Relaxed structures: HfMoS2Te2

In HfMoS2Te2, every Hf atom was replaced by Ti or Sn. Each began in the structure of HfMoS2Te2, and the atoms and the lattice relaxed within its symmetry.

HfMoS2Te2 (P-6m2), relaxed in rev-vdW-DF2 (VASP):
{"group": "P-6m2", "cell": {"a": 3.522, "c": 13.016}, "sites": [["Hf", "1b", 0, 0, 0.5], ["Mo", "1c", "1/3", "2/3", 0], ["S", "2h", "1/3", "2/3", 0.3798], ["Te", "2g", 0, 0, 0.14]]}

HfMoS2Te2 (P-6m2), relaxed in LDA (GPAW):
{"group": "P-6m2", "cell": {"a": 3.467, "c": 12.529}, "sites": [["Hf", "1b", 0, 0, 0.5], ["Mo", "1c", "1/3", "2/3", 0], ["S", "2h", "1/3", "2/3", 0.3764], ["Te", "2g", 0, 0, 0.1427]]}

HfMoS2Te2 (P-6m2), relaxed in BEEF-vdW (VASP):
{"group": "P-6m2", "cell": {"a": 3.551, "c": 13.962}, "sites": [["Hf", "1b", 0, 0, 0.5], ["Mo", "1c", "1/3", "2/3", 0], ["S", "2h", "1/3", "2/3", 0.3881], ["Te", "2g", 0, 0, 0.1308]]}

TiMoS2Te2 (P-6m2), relaxed in rev-vdW-DF2 (VASP):
{"group": "P-6m2", "cell": {"a": 3.434, "c": 12.717}, "sites": [["Mo", "1c", "1/3", "2/3", 0], ["S", "2h", "1/3", "2/3", 0.3841], ["Te", "2g", 0, 0, 0.1462], ["Ti", "1b", 0, 0, 0.5]]}

TiMoS2Te2 (P-6m2), relaxed in LDA (GPAW):
{"group": "P-6m2", "cell": {"a": 3.37, "c": 12.309}, "sites": [["Mo", "1c", "1/3", "2/3", 0], ["S", "2h", "1/3", "2/3", 0.3817], ["Te", "2g", 0, 0, 0.1489], ["Ti", "1b", 0, 0, 0.5]]}

TiMoS2Te2 (P-6m2), relaxed in r2SCAN+rVV10 (VASP):
{"group": "P-6m2", "cell": {"a": 3.434, "c": 13.118}, "sites": [["Mo", "1c", "1/3", "2/3", 0], ["S", "2h", "1/3", "2/3", 0.3875], ["Te", "2g", 0, 0, 0.1408], ["Ti", "1b", 0, 0, 0.5]]}

SnMoS2Te2 (P-6m2), unstable to distortion according to a learned potential, relaxed in rev-vdW-DF2 (VASP):
{"group": "P-6m2", "cell": {"a": 3.581, "c": 12.765}, "sites": [["Mo", "1c", "1/3", "2/3", 0], ["S", "2h", "1/3", "2/3", 0.3722], ["Sn", "1b", 0, 0, 0.5], ["Te", "2g", 0, 0, 0.1407]]}

SnMoS2Te2 (P-6m2), unstable to distortion according to a learned potential, relaxed in LDA (GPAW):
{"group": "P-6m2", "cell": {"a": 3.517, "c": 12.331}, "sites": [["Mo", "1c", "1/3", "2/3", 0], ["S", "2h", "1/3", "2/3", 0.3691], ["Sn", "1b", 0, 0, 0.5], ["Te", "2g", 0, 0, 0.1434]]}

SnMoS2Te2 (P-6m2), unstable to distortion according to a learned potential, relaxed in BEEF-vdW (VASP):
{"group": "P-6m2", "cell": {"a": 3.608, "c": 13.602}, "sites": [["Mo", "1c", "1/3", "2/3", 0], ["S", "2h", "1/3", "2/3", 0.3805], ["Sn", "1b", 0, 0, 0.5], ["Te", "2g", 0, 0, 0.1326]]}

TiMoS2Te2 (P-6m2), held on the lattice of HfMoS2Te2, spin-polarized, relaxed in rev-vdW-DF2 (VASP):
{"group": "P-6m2", "cell": {"a": 3.522, "c": 13.028}, "sites": [["Mo", "1c", "1/3", "2/3", 0], ["S", "2h", "1/3", "2/3", 0.3878], ["Te", "2g", 0, 0, 0.1403], ["Ti", "1b", 0, 0, 0.5]]}

TiMoS2Te2 (P-6m2), held on the lattice of HfMoS2Te2, spin-polarized, relaxed in LDA (GPAW):
{"group": "P-6m2", "cell": {"a": 3.467, "c": 12.513}, "sites": [["Mo", "1c", "1/3", "2/3", 0], ["S", "2h", "1/3", "2/3", 0.385], ["Te", "2g", 0, 0, 0.1434], ["Ti", "1b", 0, 0, 0.5]]}
